Crystal record: RuIr3Ga4 (Im-3m)

RuIr3Ga4 was built from IrGa (Pm-3m) by replacing 25% of the Ir by Ru in an ordered pattern.

The geometry is from r2SCAN (VASP, 450 eV cutoff) under symmetry constraints. Values from PBEsol (VASP) follow a separate relaxation.

Computing times, on virtual CPUs of a shared Intel Xeon server
Method | k-points | One run
r2SCAN (VASP) | 9×9×9 | 2.9 min on 1 CPU
PBEsol (VASP) | 9×9×9 | 67 s on 1 CPU
r2SCAN+rVV10 (VASP) | 9×9×9 | 4.6 min on 1 CPU
HLE17 (VASP) | 9×9×9 | 5.6 min on 1 CPU
HSE06 (VASP) | 8×8×8 | 88 min on 16 CPUs
One run is the wall time to compute the 8-atom cell from scratch, at fixed geometry with those k-points, plus any analysis of its bands, orbitals and charges, which differs between methods. HSE06 (VASP) takes its exact exchange from every second k-point along each axis.

The thermal expansion is from quasi-harmonic theory to first order, for the perfect crystal. Against 74 measured crystals, r2SCAN's mean coefficient was typically 10% off, and one time in ten 30% or more. PBEsol's was no worse, at 9% and 21%. The phonons were computed in supercells, with k-meshes of their own and a smearing of 0.3 eV. The learned potential's expansion is only a rough guide: typically 10% off PBEsol's, and at times a third or more. A metal's electrons add a small part, which the learned potential leaves out. The heat capacity is that of harmonic phonons and any free electrons at the static lattice, with the work of expansion. Against 65 measured crystals, the heat capacity in r2SCAN or PBEsol was typically 1.5% off, and one time in ten 5% or more.

data_RuIr3Ga4
_symmetry_space_group_name_H-M 'Im-3m'
_symmetry_Int_Tables_number 229
_cell_length_a 6.034
_cell_length_b 6.034
_cell_length_c 6.034
_cell_angle_alpha 90
_cell_angle_beta 90
_cell_angle_gamma 90
loop_
_atom_site_label
_atom_site_fract_x
_atom_site_fract_y
_atom_site_fract_z
Ga1 0.25 0.25 0.25
Ru1 0 0 0
Ir1 0 0 0.5

Formation energy (eV/atom): r2SCAN gives −0.485, PBEsol gives −0.439
Volume per atom (Å³): r2SCAN gives 13.73, PBEsol gives 13.62
Mean linear thermal expansion coefficient at 300 K (10⁻⁶/K): r2SCAN gives 9.66, PBEsol gives 9.45
Heat capacity at constant pressure at 300 K (J/(K·mol of atoms)): r2SCAN gives 24.2, PBEsol gives 24.2

It has no band gap in r2SCAN. It has none in HSE06 either.

At 0 K, r2SCAN finds no imaginary vibration at the zone centre. Its r2SCAN energy of mixing from IrGa and RuGa in the Pm-3m structure is −67 meV/atom.